Relaxed structures: TiZr2O6

Hydrostatic pressure was applied to TiZr2O6. The atoms and the lattice relaxed at each pressure.

TiZr2O6 (Immm), at 2.5 GPa, relaxed in LDA (VASP):
{"group": "Immm", "cell": {"a": 3.506, "b": 4.93, "c": 10.389}, "sites": [["O", "4g", 0, 0.2623, 0], ["O", "8l", 0, 0.2451, 0.3386], ["Ti", "2c", 0, 0, 0.5], ["Zr", "4i", 0, 0, 0.1645]]}

TiZr2O6 (Immm), at 5 GPa, relaxed in LDA (VASP):
{"group": "Immm", "cell": {"a": 3.495, "b": 4.916, "c": 10.358}, "sites": [["O", "4g", 0, 0.2625, 0], ["O", "8l", 0, 0.2451, 0.3386], ["Ti", "2c", 0, 0, 0.5], ["Zr", "4i", 0, 0, 0.1645]]}

TiZr2O6 (Immm), at 7.5 GPa, relaxed in LDA (VASP):
{"group": "Immm", "cell": {"a": 3.486, "b": 4.903, "c": 10.329}, "sites": [["O", "4g", 0, 0.2627, 0], ["O", "8l", 0, 0.245, 0.3386], ["Ti", "2c", 0, 0, 0.5], ["Zr", "4i", 0, 0, 0.1646]]}

TiZr2O6 (Immm), at 10 GPa, relaxed in LDA (VASP):
{"group": "Immm", "cell": {"a": 3.477, "b": 4.89, "c": 10.3}, "sites": [["O", "4g", 0, 0.2629, 0], ["O", "8l", 0, 0.245, 0.3387], ["Ti", "2c", 0, 0, 0.5], ["Zr", "4i", 0, 0, 0.1646]]}
